Relaxed structures: Ag3Cu2Al3

Films of Ag3Cu2Al3 with (11-20) faces were cut to different thicknesses. Each has the bulk's composition, and bare surfaces. Indices refer to the conventional cell of the ordered crystal (P3m1). The in-plane lattice was held at the bulk's, and all atoms relaxed.

The (11-20) surface of Ag3Cu2Al3 (P3m1), 4.3 Å film, relaxed in r2SCAN:
24
Lattice="17.4529 0 0 0 4.9252 0 0 0 15.8359" pbc="T T F"
Al 0.03 0.775 6.462
Al 4.506 0.794 6.502
Ag 12.854 0.873 6.504
Ag 2.244 2.189 6.453
Ag 15.323 4.193 6.465
Al 6.716 4.325 6.512
Cu 8.736 0.844 6.751
Cu 10.668 2.396 6.767
Ag 15.268 1.718 7.918
Al 6.743 1.852 7.918
Al 0.047 3.217 7.918
Al 4.459 3.258 7.918
Ag 12.92 3.344 7.918
Cu 8.676 3.391 7.918
Ag 2.256 4.665 7.918
Cu 10.734 4.876 7.918
Cu 8.736 0.844 9.085
Cu 10.668 2.396 9.069
Al 4.506 0.794 9.334
Ag 12.854 0.873 9.331
Al 6.716 4.325 9.324
Al 0.03 0.775 9.374
Ag 2.244 2.189 9.383
Ag 15.323 4.193 9.371

The (11-20) surface of Ag3Cu2Al3 (P3m1), 4.3 Å film, relaxed in PBEsol:
24
Lattice="17.3015 0 0 0 4.9118 0 0 0 15.8359" pbc="T T F"
Al 0.018 0.78 6.445
Al 4.438 0.794 6.494
Ag 12.768 0.864 6.529
Ag 2.207 2.211 6.472
Ag 15.188 4.174 6.492
Al 6.662 4.3 6.502
Cu 8.669 0.84 6.751
Cu 10.6 2.381 6.769
Ag 15.147 1.705 7.918
Al 6.681 1.838 7.918
Al 0.033 3.217 7.918
Al 4.395 3.252 7.918
Ag 12.822 3.327 7.918
Cu 8.615 3.378 7.918
Ag 2.214 4.681 7.918
Cu 10.661 4.856 7.918
Cu 8.669 0.84 9.085
Cu 10.6 2.381 9.066
Al 4.438 0.794 9.342
Ag 12.768 0.864 9.307
Ag 15.188 4.174 9.344
Al 6.662 4.3 9.334
Al 0.018 0.78 9.391
Ag 2.207 2.211 9.364

The (11-20) surface of Ag3Cu2Al3 (P3m1), 5.7 Å film, relaxed in r2SCAN:
32
Lattice="17.4529 0 0 0 4.9252 0 0 0 17.2538" pbc="T T F"
Al 4.486 0.788 6.545
Ag 2.268 2.206 6.459
Ag 15.29 4.213 6.512
Al 6.757 4.381 6.529
Ag 12.875 0.864 6.574
Al 0.025 0.762 6.657
Cu 8.702 0.877 7.031
Cu 10.706 2.281 6.997
Al 0.048 3.214 7.708
Cu 8.662 3.378 7.749
Ag 15.29 1.738 7.83
Al 4.452 3.266 7.78
Ag 12.932 3.343 7.849
Ag 2.264 4.686 7.814
Al 6.688 1.877 7.885
Cu 10.726 4.813 7.879
Ag 12.932 0.88 9.405
Ag 2.264 2.223 9.44
Cu 10.726 2.351 9.375
Ag 15.29 4.201 9.424
Al 6.688 4.339 9.368
Al 0.048 0.751 9.546
Al 4.452 0.803 9.474
Cu 8.662 0.915 9.505
Cu 8.702 3.34 10.223
Cu 10.706 4.743 10.257
Al 0.025 3.224 10.597
Ag 15.29 1.751 10.741
Al 6.757 1.918 10.725
Al 4.486 3.25 10.708
Ag 12.875 3.327 10.68
Ag 2.268 4.668 10.795

The (11-20) surface of Ag3Cu2Al3 (P3m1), 5.7 Å film, relaxed in PBEsol:
32
Lattice="17.3015 0 0 0 4.9118 0 0 0 17.2538" pbc="T T F"
Al 4.421 0.783 6.518
Ag 2.229 2.217 6.479
Ag 15.157 4.196 6.535
Al 6.707 4.359 6.509
Al 0.015 0.765 6.611
Ag 12.783 0.855 6.598
Cu 8.637 0.875 7.026
Cu 10.632 2.273 6.994
Al 0.035 3.212 7.727
Ag 15.167 1.726 7.835
Al 4.389 3.254 7.777
Cu 8.6 3.368 7.756
Ag 2.225 4.69 7.819
Al 6.629 1.867 7.881
Ag 12.833 3.327 7.861
Cu 10.652 4.802 7.884
Ag 12.833 0.871 9.393
Ag 2.225 2.234 9.435
Cu 10.652 2.346 9.37
Ag 15.167 4.182 9.419
Al 6.629 4.323 9.372
Al 0.035 0.756 9.527
Al 4.389 0.799 9.477
Cu 8.6 0.912 9.498
Cu 8.637 3.331 10.227
Cu 10.632 4.729 10.26
Al 0.015 3.221 10.643
Ag 15.157 1.74 10.719
Al 6.707 1.903 10.745
Al 4.421 3.239 10.735
Ag 12.783 3.311 10.656
Ag 2.229 4.673 10.775

The (11-20) surface of Ag3Cu2Al3 (P3m1), 7.1 Å film, relaxed in r2SCAN:
40
Lattice="17.4529 0 0 0 4.9252 0 0 0 18.6717" pbc="T T F"
Ag 2.244 2.251 6.399
Ag 15.298 4.183 6.427
Al 0.002 0.786 6.49
Ag 12.872 0.832 6.514
Al 4.48 0.862 6.499
Al 6.763 4.26 6.541
Cu 8.703 0.762 6.956
Cu 10.698 2.188 7.05
Ag 15.267 1.697 7.804
Al 0.037 3.226 7.766
Al 4.459 3.291 7.796
Ag 12.935 3.333 7.847
Ag 2.253 4.748 7.782
Al 6.694 1.825 7.875
Cu 8.687 3.32 7.868
Cu 10.722 4.814 8.016
Al 0.02 0.78 9.336
Al 4.487 0.874 9.336
Ag 12.883 0.896 9.336
Cu 8.773 1.06 9.336
Ag 2.243 2.316 9.336
Cu 10.689 2.715 9.336
Ag 15.316 4.14 9.336
Al 6.785 4.247 9.336
Cu 10.722 4.814 10.656
Al 6.694 1.825 10.797
Cu 8.687 3.32 10.804
Ag 12.935 3.333 10.825
Ag 15.267 1.697 10.868
Al 0.037 3.226 10.906
Al 4.459 3.291 10.876
Ag 2.253 4.748 10.89
Cu 10.698 2.188 11.622
Cu 8.703 0.762 11.716
Al 6.763 4.26 12.13
Al 0.002 0.786 12.182
Ag 12.872 0.832 12.158
Al 4.48 0.862 12.173
Ag 15.298 4.183 12.244
Ag 2.244 2.251 12.273

The (11-20) surface of Ag3Cu2Al3 (P3m1), 7.1 Å film, relaxed in PBEsol:
40
Lattice="17.3015 0 0 0 4.9118 0 0 0 18.6717" pbc="T T F"
Ag 2.21 2.262 6.425
Al 17.291 0.789 6.453
Al 4.419 0.852 6.463
Al 6.732 4.232 6.504
Ag 15.155 4.174 6.464
Ag 12.767 0.826 6.554
Cu 8.648 0.76 6.953
Cu 10.617 2.201 7.04
Al 0.024 3.227 7.744
Ag 15.146 1.693 7.82
Al 4.396 3.276 7.783
Ag 2.215 4.751 7.798
Al 6.638 1.809 7.864
Cu 8.624 3.318 7.916
Ag 12.834 3.319 7.87
Cu 10.652 4.81 8.04
Al 0.013 0.787 9.336
Al 4.409 0.863 9.336
Ag 12.799 0.89 9.336
Cu 8.691 1.028 9.336
Ag 2.202 2.326 9.336
Cu 10.628 2.664 9.336
Ag 15.194 4.128 9.336
Al 6.707 4.232 9.336
Cu 10.652 4.81 10.632
Al 6.638 1.809 10.807
Cu 8.624 3.318 10.755
Ag 12.834 3.319 10.802
Ag 15.146 1.693 10.851
Al 0.024 3.227 10.928
Al 4.396 3.276 10.888
Ag 2.215 4.751 10.874
Cu 10.617 2.201 11.632
Cu 8.648 0.76 11.718
Ag 12.767 0.826 12.118
Al 17.291 0.789 12.219
Al 4.419 0.852 12.208
Ag 2.21 2.262 12.247
Al 6.732 4.232 12.168
Ag 15.155 4.174 12.208
